Relaxed structures: Y6Pt13Ga4

In Y6Pt13Ga4, one Pt atom in 26 (6-fold site) was replaced by Ag or Ir. All runs used one cell of 46 atoms, in which the atoms and the lattice relaxed.

Y6Pt13Ga4 (Im-3m), relaxed in HSE03:
{"group": "Im-3m", "cell": {"a": 9.496}, "sites": [["Ga", "8c", 0.25, 0.25, 0.25], ["Pt", "2a", 0, 0, 0], ["Pt", "24h", 0, 0.3231, 0.3231], ["Y", "12e", 0, 0, 0.3016]]}

Ag substituting for Pt (6-fold site) in Y6Pt13Ga4 (Im-3m), 1 in 26, relaxed in r2SCAN:
{"group": "Pm-3m", "cell": {"a": 9.514}, "sites": [["Ag", "1a", 0, 0, 0], ["Ga", "8g", 0.2465, 0.2465, 0.2465], ["Pt", "1b", 0.5, 0.5, 0.5], ["Pt", "12i", 0, 0.3229, 0.3229], ["Pt", "12j", 0.1794, 0.1794, 0.5], ["Y", "6e", 0, 0, 0.309], ["Y", "6f", 0.1995, 0.5, 0.5]]}

Ag substituting for Pt (6-fold site) in Y6Pt13Ga4 (Im-3m), 1 in 26, relaxed in PBEsol:
{"group": "Pm-3m", "cell": {"a": 9.449}, "sites": [["Ag", "1a", 0, 0, 0], ["Ga", "8g", 0.2457, 0.2457, 0.2457], ["Pt", "1b", 0.5, 0.5, 0.5], ["Pt", "12i", 0, 0.3253, 0.3253], ["Pt", "12j", 0.178, 0.178, 0.5], ["Y", "6e", 0, 0, 0.3085], ["Y", "6f", 0.2008, 0.5, 0.5]]}

Ag substituting for Pt (6-fold site) in Y6Pt13Ga4 (Im-3m), 1 in 26, relaxed in HSE06:
{"group": "Pm-3m", "cell": {"a": 9.509}, "sites": [["Ag", "1a", 0, 0, 0], ["Ga", "8g", 0.2467, 0.2467, 0.2467], ["Pt", "1b", 0.5, 0.5, 0.5], ["Pt", "12i", 0, 0.3238, 0.3238], ["Pt", "12j", 0.1784, 0.1784, 0.5], ["Y", "6e", 0, 0, 0.3105], ["Y", "6f", 0.1985, 0.5, 0.5]]}

Ag substituting for Pt (6-fold site) in Y6Pt13Ga4 (Im-3m), 1 in 26, relaxed in HSE03:
{"group": "Pm-3m", "cell": {"a": 9.515}, "sites": [["Ag", "1a", 0, 0, 0], ["Ga", "8g", 0.2465, 0.2465, 0.2465], ["Pt", "1b", 0.5, 0.5, 0.5], ["Pt", "12i", 0, 0.3239, 0.3239], ["Pt", "12j", 0.1785, 0.1785, 0.5], ["Y", "6e", 0, 0, 0.3105], ["Y", "6f", 0.1987, 0.5, 0.5]]}

Ir substituting for Pt (6-fold site) in Y6Pt13Ga4 (Im-3m), 1 in 26, relaxed in r2SCAN:
{"group": "Pm-3m", "cell": {"a": 9.489}, "sites": [["Ga", "8g", 0.2499, 0.2499, 0.2499], ["Ir", "1a", 0, 0, 0], ["Pt", "1b", 0.5, 0.5, 0.5], ["Pt", "12i", 0, 0.3225, 0.3225], ["Pt", "12j", 0.1779, 0.1779, 0.5], ["Y", "6e", 0, 0, 0.2966], ["Y", "6f", 0.199, 0.5, 0.5]]}

Ir substituting for Pt (6-fold site) in Y6Pt13Ga4 (Im-3m), 1 in 26, relaxed in PBEsol:
{"group": "Pm-3m", "cell": {"a": 9.425}, "sites": [["Ga", "8g", 0.2497, 0.2497, 0.2497], ["Ir", "1a", 0, 0, 0], ["Pt", "1b", 0.5, 0.5, 0.5], ["Pt", "12i", 0, 0.3244, 0.3244], ["Pt", "12j", 0.176, 0.176, 0.5], ["Y", "6e", 0, 0, 0.2962], ["Y", "6f", 0.1998, 0.5, 0.5]]}

Ir substituting for Pt (6-fold site) in Y6Pt13Ga4 (Im-3m), 1 in 26, relaxed in HSE06:
{"group": "Pm-3m", "cell": {"a": 9.48}, "sites": [["Ga", "8g", 0.2499, 0.2499, 0.2499], ["Ir", "1a", 0, 0, 0], ["Pt", "1b", 0.5, 0.5, 0.5], ["Pt", "12i", 0, 0.3234, 0.3234], ["Pt", "12j", 0.1768, 0.1768, 0.5], ["Y", "6e", 0, 0, 0.2973], ["Y", "6f", 0.1978, 0.5, 0.5]]}

Ir substituting for Pt (6-fold site) in Y6Pt13Ga4 (Im-3m), 1 in 26, relaxed in HSE03:
{"group": "Pm-3m", "cell": {"a": 9.487}, "sites": [["Ga", "8g", 0.2499, 0.2499, 0.2499], ["Ir", "1a", 0, 0, 0], ["Pt", "1b", 0.5, 0.5, 0.5], ["Pt", "12i", 0, 0.3235, 0.3235], ["Pt", "12j", 0.1768, 0.1768, 0.5], ["Y", "6e", 0, 0, 0.2971], ["Y", "6f", 0.1981, 0.5, 0.5]]}
